Computed properties of Zr2Ti2VN5 (I4mm)

The starting structure is that of TiN (Fm-3m), with 1/5 of the Ti replaced by V and 2/5 of the Ti replaced by Zr in one ordered arrangement.

The geometry is from r2SCAN (our DFT code, 500 eV cutoff) under symmetry constraints. Single-point runs followed with the hybrid HSE06 (our DFT code). Values from PBEsol (our DFT code) follow a separate relaxation.

Computing times, on virtual CPUs of a shared AMD EPYC server
Method | k-points | One run
r2SCAN (our DFT code) | 11×11×11 | 1.9 min on 1 CPU
r2SCAN (VASP) | 11×11×11 | not given
PBEsol (our DFT code) | 11×11×11 | 78 s on 1 CPU
HSE06 (our DFT code) | 10×10×10 | 1.8 min on 12 CPUs
One run is the wall time to compute the 10-atom cell from scratch, at fixed geometry with those k-points, plus any analysis of its bands, orbitals and charges, which differs between methods.

Bulk Zr2Ti2VN5 was computed without spin, since parallel spins gain little or nothing in it. At its relaxed geometry under PBEsol, an antiparallel start keeps its moments and ends about 10 meV per magnetic atom lower, which may be the k-mesh's error, so whether it is magnetic is left open. HSE06 tends to make a metal's bands too wide and its moments too large, so a GGA is often nearer to measurement. The density of states is a broadened average over interpolated bands, and can be 20% or more from the value at the Fermi level itself.

The crystal is tetragonal, I4mm (No. 107), with a = 3.097 Å, c = 21.953 Å. Its sites are N 2a (0, 0, 0.9026), 2a (0, 0, 0.3013), 2a (0, 0, 0.7008), 2a (0, 0, 0.0982), 2a (0, 0, 0.4971); Ti 2a (0, 0, 0.9930), 2a (0, 0, 0.2000); V 2a (0, 0, 0.4047); Zr 2a (0, 0, 0.8032), 2a (0, 0, 0.5991).

At 0 K, PBEsol finds no imaginary vibration at the zone centre, though the machine-learned potential PET-OMat-S finds it unstable, with imaginary vibration in a supercell of 40 atoms (down to 114i cm⁻¹).

Property | r2SCAN | HSE06 | PBEsol
Formation energy (eV/atom) | −1.706 | n/a | −1.685
Volume per atom (Å³) | 10.53 | n/a | 10.29
Bulk modulus (GPa) | n/a | n/a | 279
Density of states at E_F (states/eV per atom) | 0.51 | 0.37 | 0.52
Shear modulus (GPa) | n/a | n/a | 167

It has no band gap in r2SCAN, and the states at the Fermi level are mainly V d and Ti d. It has none in HSE06 either. The hybrid HISS in our DFT code has no result, as its electronic state failed the program's own checks. PBEsol+DMFT in the program w2dynamics has no result, as it moved more charge than its fixed density allows.